Relaxed structures: Ga2TeS

One point defect at a time was put into a sheet of Ga2TeS: S vacancy; Ga-on-S antisite; Ga vacancy (next to 1 Ga and 3 S). The perfect cell has 48 atoms. Its lattice was held, and the atoms relaxed.

A sheet of Ga2TeS, relaxed in r2SCAN:
48
Lattice="0 13.3535 0 -11.5645 -6.6767 0 0 0 17.8161" pbc="T T F"
S -9.637 -5.564 6.542
S -7.71 -2.226 6.542
S -3.855 -2.226 6.542
S -9.637 1.113 6.542
S -5.782 1.113 6.542
S -1.927 1.113 6.542
S -7.71 4.451 6.542
S -3.855 4.451 6.542
S 0 4.451 6.542
S -5.782 7.79 6.542
S -1.927 7.79 6.542
S 0 11.128 6.542
Ga -7.71 -4.451 7.488
Ga -9.637 -1.113 7.488
Ga -5.782 -1.113 7.488
Ga -1.927 -1.113 7.488
Ga -7.71 2.226 7.488
Ga -3.855 2.226 7.488
Ga 0 2.226 7.488
Ga -9.637 5.564 7.488
Ga -5.782 5.564 7.488
Ga -1.927 5.564 7.488
Ga -3.855 8.902 7.488
Ga 0 8.902 7.488
Ga -7.71 -4.451 9.924
Ga -9.637 -1.113 9.924
Ga -5.782 -1.113 9.924
Ga -1.927 -1.113 9.924
Ga -7.71 2.226 9.924
Ga -3.855 2.226 9.924
Ga 0 2.226 9.924
Ga -9.637 5.564 9.924
Ga -5.782 5.564 9.924
Ga -1.927 5.564 9.924
Ga -3.855 8.902 9.924
Ga 0 8.902 9.924
Te -9.637 -5.564 11.28
Te -7.71 -2.226 11.28
Te -3.855 -2.226 11.28
Te -9.637 1.113 11.28
Te -5.782 1.113 11.28
Te -1.927 1.113 11.28
Te -7.71 4.451 11.28
Te -3.855 4.451 11.28
Te 0 4.451 11.28
Te -5.782 7.79 11.28
Te -1.927 7.79 11.28
Te 0 11.128 11.28

A sheet of Ga2TeS, relaxed in PBEsol:
48
Lattice="0 13.2398 0 -11.466 -6.6199 0 0 0 17.8161" pbc="T T F"
S -9.555 -5.517 6.527
S -7.644 -2.207 6.527
S -3.822 -2.207 6.527
S -9.555 1.103 6.527
S -5.733 1.103 6.527
S -1.911 1.103 6.527
S -7.644 4.413 6.527
S -3.822 4.413 6.527
S 0 4.413 6.527
S -5.733 7.723 6.527
S -1.911 7.723 6.527
S 0 11.033 6.527
Ga -7.644 -4.413 7.491
Ga -9.555 -1.103 7.491
Ga -5.733 -1.103 7.491
Ga -1.911 -1.103 7.491
Ga -7.644 2.207 7.491
Ga -3.822 2.207 7.491
Ga 0 2.207 7.491
Ga -9.555 5.517 7.491
Ga -5.733 5.517 7.491
Ga -1.911 5.517 7.491
Ga -3.822 8.827 7.491
Ga 0 8.827 7.491
Ga -7.644 -4.413 9.92
Ga -9.555 -1.103 9.92
Ga -5.733 -1.103 9.92
Ga -1.911 -1.103 9.92
Ga -7.644 2.207 9.92
Ga -3.822 2.207 9.92
Ga 0 2.207 9.92
Ga -9.555 5.517 9.92
Ga -5.733 5.517 9.92
Ga -1.911 5.517 9.92
Ga -3.822 8.827 9.92
Ga 0 8.827 9.92
Te -9.555 -5.517 11.295
Te -7.644 -2.207 11.295
Te -3.822 -2.207 11.295
Te -9.555 1.103 11.295
Te -5.733 1.103 11.295
Te -1.911 1.103 11.295
Te -7.644 4.413 11.295
Te -3.822 4.413 11.295
Te 0 4.413 11.295
Te -5.733 7.723 11.295
Te -1.911 7.723 11.295
Te 0 11.033 11.295

A neutral S vacancy in a sheet of Ga2TeS, 48-atom cell, relaxed in r2SCAN:
47
Lattice="0 13.3535 0 -11.5645 -6.6767 0 0 0 17.8161" pbc="T T F"
S -3.852 -2.224 6.535
S -9.637 1.11 6.535
S -5.782 1.113 6.533
S -3.857 4.453 6.535
S -1.927 7.79 6.533
S -11.561 -2.252 6.559
S -7.713 -2.252 6.559
S -1.903 1.123 6.559
S -11.543 4.468 6.559
S -7.731 4.468 6.559
S -5.807 7.8 6.559
Ga -11.493 -4.492 7.504
Ga -7.781 -4.492 7.504
Ga -9.637 -1.126 7.476
Ga -5.781 -1.116 7.477
Ga -1.916 -1.106 7.476
Ga -11.561 2.226 7.477
Ga -7.713 2.226 7.477
Ga -3.852 2.228 7.477
Ga -9.637 5.646 7.504
Ga -5.793 5.57 7.476
Ga -1.928 5.561 7.477
Ga -3.857 8.905 7.477
Ga -9.637 -1.1 9.909
Ga -5.784 -1.115 9.914
Ga -1.939 -1.119 9.909
Ga -7.711 2.228 9.914
Ga -3.852 2.225 9.914
Ga -5.771 5.558 9.909
Ga -1.926 5.562 9.914
Ga -3.857 8.902 9.914
Ga 0.001 8.905 9.914
Ga -11.528 -4.472 9.962
Ga -7.746 -4.472 9.962
Ga -9.637 5.606 9.962
Te -11.558 -2.219 11.27
Te -7.716 -2.219 11.27
Te -3.86 -2.229 11.275
Te -9.637 1.119 11.275
Te -5.782 1.113 11.271
Te -1.93 1.104 11.27
Te -3.85 4.448 11.275
Te -7.701 4.453 11.27
Te -5.78 7.781 11.27
Te -1.927 7.79 11.271
Te -0.009 11.13 11.27
Te -9.637 -5.564 11.393

A neutral S vacancy in a sheet of Ga2TeS, 48-atom cell, relaxed in PBEsol:
47
Lattice="0 13.2398 0 -11.466 -6.6199 0 0 0 17.8161" pbc="T T F"
S -3.822 -2.206 6.511
S -9.555 1.103 6.511
S -5.733 1.103 6.515
S -3.822 4.414 6.511
S -1.911 7.723 6.515
S -11.453 -2.254 6.558
S -7.657 -2.254 6.558
S -1.864 1.116 6.558
S -11.432 4.448 6.558
S -7.679 4.448 6.558
S -5.78 7.736 6.558
Ga -11.337 -4.488 7.515
Ga -7.773 -4.488 7.515
Ga -9.555 -1.115 7.473
Ga -5.734 -1.112 7.474
Ga -1.901 -1.098 7.473
Ga -11.459 2.212 7.474
Ga -7.651 2.212 7.474
Ga -3.814 2.21 7.474
Ga -5.743 5.522 7.473
Ga -1.91 5.508 7.474
Ga -9.555 5.666 7.515
Ga -3.83 8.83 7.474
Ga -9.555 -1.08 9.898
Ga -5.733 -1.107 9.904
Ga -1.932 -1.115 9.898
Ga -11.463 2.208 9.904
Ga -7.647 2.208 9.904
Ga -3.819 2.209 9.904
Ga -5.712 5.505 9.898
Ga -1.911 5.513 9.904
Ga -3.825 8.829 9.904
Ga -11.398 -4.453 9.974
Ga -7.712 -4.453 9.974
Ga -9.555 5.596 9.974
Te -11.457 -2.201 11.27
Te -7.653 -2.201 11.27
Te -3.83 -2.211 11.292
Te -9.555 1.113 11.292
Te -5.733 1.103 11.28
Te -1.911 1.093 11.27
Te -7.635 4.418 11.27
Te -3.814 4.409 11.292
Te -5.733 7.713 11.27
Te -1.911 7.723 11.28
Te -0.009 11.038 11.27
Te -9.555 -5.517 11.484

A neutral Ga-on-S antisite in a sheet of Ga2TeS, 48-atom cell, relaxed in r2SCAN:
48
Lattice="0 13.3535 0 -11.5645 -6.6767 0 0 0 17.8161" pbc="T T F"
S -7.64 -2.093 6.526
S -2.077 1.106 6.526
S -7.629 4.325 6.526
S -0.069 4.584 6.526
S -5.632 7.783 6.526
S -0.081 11.001 6.526
S -3.862 -2.23 6.591
S -9.637 1.121 6.591
S -5.782 1.113 6.582
S -3.848 4.447 6.591
S -1.927 7.79 6.582
Ga -9.637 -5.564 6.68
Ga -7.6 -4.388 7.28
Ga -0.11 2.289 7.28
Ga -9.637 5.437 7.28
Ga -9.637 -1.094 7.488
Ga -5.768 -1.076 7.527
Ga -1.943 -1.122 7.488
Ga -7.685 2.195 7.527
Ga -3.893 2.22 7.527
Ga -5.766 5.555 7.488
Ga -1.942 5.6 7.527
Ga -3.816 8.896 7.527
Ga -0.024 8.872 7.527
Ga -7.633 -4.407 9.761
Ga -0.076 2.27 9.761
Ga -9.637 5.476 9.761
Ga -9.637 -1.135 9.931
Ga -1.908 -1.102 9.931
Ga -5.802 5.575 9.931
Ga -5.777 -1.106 9.964
Ga -7.706 2.218 9.964
Ga -3.864 2.227 9.964
Ga -1.933 5.571 9.964
Ga -3.846 8.903 9.964
Ga -0.004 8.894 9.964
Te -9.637 -5.564 11.071
Te -7.711 -2.252 11.313
Te -3.835 -2.214 11.336
Te -9.637 1.089 11.336
Te -1.904 1.125 11.313
Te 0.001 4.425 11.313
Te -11.542 4.465 11.313
Te -7.732 4.465 11.313
Te -3.875 4.463 11.336
Te -5.806 7.802 11.313
Te -5.782 1.113 11.37
Te -1.927 7.79 11.37

A neutral Ga-on-S antisite in a sheet of Ga2TeS, 48-atom cell, relaxed in PBEsol:
48
Lattice="0 13.2398 0 -11.466 -6.6199 0 0 0 17.8161" pbc="T T F"
S -7.573 -2.069 6.503
S -2.065 1.096 6.503
S -7.561 4.283 6.503
S -0.071 4.551 6.503
S -5.579 7.716 6.503
S -0.083 10.903 6.503
S -3.826 -2.209 6.577
S -9.555 1.108 6.577
S -5.733 1.103 6.572
S -3.818 4.411 6.577
S -1.911 7.723 6.572
Ga -9.555 -5.517 6.708
Ga -7.519 -4.341 7.277
Ga -0.125 2.279 7.277
Ga -9.555 5.372 7.277
Ga -9.555 -1.094 7.49
Ga -5.715 -1.068 7.534
Ga -1.919 -1.108 7.49
Ga -7.622 2.173 7.534
Ga -3.862 2.205 7.534
Ga -5.725 5.512 7.49
Ga -1.929 5.552 7.534
Ga -3.782 8.825 7.534
Ga -0.022 8.793 7.534
Ga -7.556 -4.362 9.749
Ga -0.088 2.258 9.749
Ga -9.555 5.415 9.749
Ga -9.555 -1.132 9.928
Ga -1.887 -1.089 9.928
Ga -5.757 5.531 9.928
Ga -5.731 -1.101 9.964
Ga -7.643 2.204 9.964
Ga -3.825 2.207 9.964
Ga -1.913 5.519 9.964
Ga -3.819 8.827 9.964
Ga -0.001 8.824 9.964
Te -9.555 -5.517 11.057
Te -11.463 -2.238 11.334
Te -7.647 -2.238 11.334
Te -3.797 -2.192 11.35
Te -9.555 1.075 11.35
Te -1.882 1.117 11.334
Te -11.44 4.431 11.334
Te -7.67 4.431 11.334
Te -3.847 4.428 11.35
Te -5.762 7.737 11.334
Te -5.733 1.103 11.38
Te -1.911 7.723 11.38

A neutral Ga vacancy (next to 1 Ga and 3 S) in a sheet of Ga2TeS, 48-atom cell, relaxed in r2SCAN:
47
Lattice="0 13.3535 0 -11.5645 -6.6767 0 0 0 17.8161" pbc="T T F"
S -5.869 1.065 6.547
S -9.635 1.212 6.547
S -7.625 4.4 6.547
S -5.695 7.742 6.547
S -1.929 7.889 6.547
S -3.94 11.077 6.547
S -7.754 -2.251 6.569
S -2.082 1.023 6.55
S -3.811 4.426 6.569
S 0 4.63 6.55
S -9.482 7.7 6.55
S 0 11.179 6.569
Ga -9.732 -1.051 7.396
Ga -2.028 -1.061 7.396
Ga -3.861 2.113 7.396
Ga -9.536 5.615 7.396
Ga -1.833 5.625 7.396
Ga -7.704 8.789 7.396
Ga -5.856 -1.155 7.458
Ga -7.71 2.226 7.474
Ga -5.708 5.521 7.458
Ga -3.855 8.902 7.474
Ga 0 8.988 7.458
Ga -9.548 -1.036 9.834
Ga -3.966 2.264 9.834
Ga -9.615 5.449 9.834
Ga -2.016 5.641 9.834
Ga -7.599 8.941 9.834
Ga -1.95 12.126 9.834
Ga -5.791 -1.118 9.907
Ga -7.71 2.226 9.915
Ga -5.774 5.559 9.907
Ga -3.855 8.902 9.915
Ga 0 8.912 9.907
Ga 0 2.226 10.635
Te -7.728 -2.236 11.311
Te -3.88 -2.238 11.337
Te -2.098 1.014 11.282
Te -9.638 1.141 11.337
Te -5.806 1.098 11.337
Te -7.685 4.438 11.337
Te -3.837 4.441 11.311
Te 0 4.648 11.282
Te -9.466 7.691 11.282
Te -5.759 7.774 11.337
Te -1.926 7.818 11.337
Te 0 11.149 11.311

A neutral Ga vacancy (next to 1 Ga and 3 S) in a sheet of Ga2TeS, 48-atom cell, relaxed in PBEsol:
47
Lattice="0 13.2398 0 -11.466 -6.6199 0 0 0 17.8161" pbc="T T F"
S -3.906 -2.255 6.528
S -5.817 1.055 6.528
S -9.555 1.2 6.528
S -7.56 4.365 6.528
S -5.649 7.675 6.528
S -1.911 7.82 6.528
S -7.687 -2.232 6.551
S -2.038 1.03 6.552
S -3.779 4.388 6.551
S 0 4.56 6.552
S -9.428 7.65 6.552
S 0 11.083 6.551
Ga -2.007 -1.056 7.395
Ga -9.644 -1.044 7.395
Ga -3.829 2.1 7.395
Ga -9.459 5.564 7.395
Ga -1.822 5.576 7.395
Ga -7.637 8.719 7.395
Ga -5.803 -1.143 7.465
Ga -7.644 2.207 7.477
Ga -5.663 5.476 7.465
Ga -3.822 8.827 7.477
Ga 0 8.907 7.465
Ga -9.456 -1.018 9.826
Ga -3.945 2.249 9.826
Ga -9.531 5.389 9.826
Ga -2.01 5.602 9.826
Ga -7.521 8.869 9.826
Ga -1.935 12.009 9.826
Ga -5.744 -1.11 9.908
Ga -7.644 2.207 9.911
Ga -5.722 5.51 9.908
Ga -3.822 8.827 9.911
Ga 0 8.839 9.908
Ga 0 2.207 10.659
Te -7.666 -2.219 11.328
Te -2.107 0.99 11.289
Te -3.8 4.4 11.328
Te 0 4.64 11.289
Te -9.359 7.61 11.289
Te 0 11.059 11.328
Te -3.849 -2.221 11.355
Te -9.556 1.134 11.355
Te -5.759 1.087 11.355
Te -7.617 4.398 11.355
Te -5.707 7.707 11.355
Te -1.91 7.754 11.355
